Relaxed structures: KVSe2

Films of KVSe2 with (001) faces were cut to different thicknesses. Each has the bulk's composition, and bare surfaces. Indices refer to the conventional cell of the ordered crystal (C2/c). The in-plane lattice was held at the bulk's, and all atoms relaxed.

KVSe2 (C2/c), relaxed in PBEsol (GPAW):
{"group": "C2/c", "cell": {"a": 7.114, "b": 11.779, "c": 5.658, "beta": 113.79}, "sites": [["K", "4e", 0, 0.3548, 0.25], ["Se", "8f", 0.2074, 0.1108, 0.108], ["V", "4e", 0, 0.0014, 0.75]]}

The (001) surface of KVSe2 (C2/c), 5.2 Å film, relaxed in PBEsol (GPAW):
8
Lattice="6.8795 0.0059 0 -3.2067 6.0865 0 0 0 17.0669" pbc="T T F"
Se 5.72 0.51 6.842
K 2.397 0.429 7.244
V 2.91 4.479 7.534
Se 0.767 3.492 7.568
V 2.097 3.826 9.533
Se 4.239 4.813 9.498
K 5.817 1.79 9.823
Se 2.493 1.708 10.225

The (001) surface of KVSe2 (C2/c), 7.8 Å film, relaxed in PBEsol (GPAW):
12
Lattice="6.8795 0.0059 0 -3.2067 6.0865 0 0 0 19.6553" pbc="T T F"
Se 5.541 0.7 6.693
K 2.325 0.478 7.201
V 2.558 4.763 7.623
Se 0.749 3.374 7.928
Se 4.392 4.319 8.954
K 5.821 1.491 9.828
V 2.205 3.671 9.828
Se 2.653 1.434 10.701
Se 1.788 5.097 11.728
V 1.404 2.848 12.032
K -1.795 5.05 12.454
Se -0.49 2.102 12.962

The (001) surface of KVSe2 (C2/c), 10.4 Å film, relaxed in PBEsol (GPAW):
16
Lattice="6.8795 0.0059 0 -3.2067 6.0865 0 0 0 22.2438" pbc="T T F"
Se 5.663 0.659 6.76
K 2.432 0.415 7.309
V 2.699 4.655 7.539
Se 0.813 3.365 7.845
Se 4.433 4.257 9.045
V 2.246 3.632 9.746
K 5.808 1.416 9.903
Se 2.36 1.427 10.702
Se 1.477 4.938 11.542
K -1.971 4.949 12.341
V 1.591 2.733 12.497
Se -0.596 2.107 13.199
Se 3.024 3 14.399
V 1.138 1.71 14.705
K 1.405 5.95 14.935
Se -1.826 5.706 15.484
